Cu2ClBr (P3m1)

The starting structure is that of CuCl (P6_3mc), with 1/2 of the Cl replaced by Br in one ordered arrangement.

GPAW relaxed the cell in PBE, with GPAW's PBE PAW data sets, plane waves to 550 eV, Gaussian smearing of 0.02 eV. That geometry also served for PBEsol (VASP). A copy was also relaxed with the machine-learned potential PET-MAD-S 1.6.

Computing times, on virtual CPUs of a shared server
Method | k-points | One run
PBE (GPAW) | 7×7×1 | 2 min on 2 CPUs
PBEsol (VASP) | 7×7×1 | not given
PET-MAD-S 1.6 | n/a | under 1 s on 1 CPU
One run is the wall time to compute the 12-atom cell from scratch, at fixed geometry with those k-points, plus any analysis of its bands, orbitals and charges, which differs between methods.

The formation energy's elemental references include the Br2 molecule.

Trigonal, P3m1 (No. 156), with a = 3.943 Å, c = 19.518 Å
Cl 1a (0, 0, 0.9968), 1a (0, 0, 0.3301), 1b (1/3, 2/3, 0.8388)
Cu 1b (1/3, 2/3, 0.2934), 1a (0, 0, 0.1163), 1b (1/3, 2/3, 0.6249), 1a (0, 0, 0.4495), 1b (1/3, 2/3, 0.9600), 1a (0, 0, 0.8014)
Br 1b (1/3, 2/3, 0.1658), 1b (1/3, 2/3, 0.4990), 1a (0, 0, 0.6740)

At 0 K, PET-MAD-S 1.6 finds no imaginary vibration in a supercell of 48 atoms.

Property | Method and value
Band gap (eV) | PBE gives 0.44, PBEsol gives 0.34
Formation energy (eV/atom) | PBE gives −0.360, PET-MAD-S 1.6 gives −0.484
Volume per atom (Å³) | PBE gives 21.90, PET-MAD-S 1.6 gives 20.81
Bulk modulus (GPa) | PET-MAD-S 1.6 gives 56
Harmonic-mean electron mass (m_e) | PBE gives 0.175

In PBE the gap is direct; the valence edge is mainly Cu d; the conduction edge is mainly Cu s and Cl s. The tight-binding model GFN1-xTB disagrees on the band gap, giving 1.82 eV.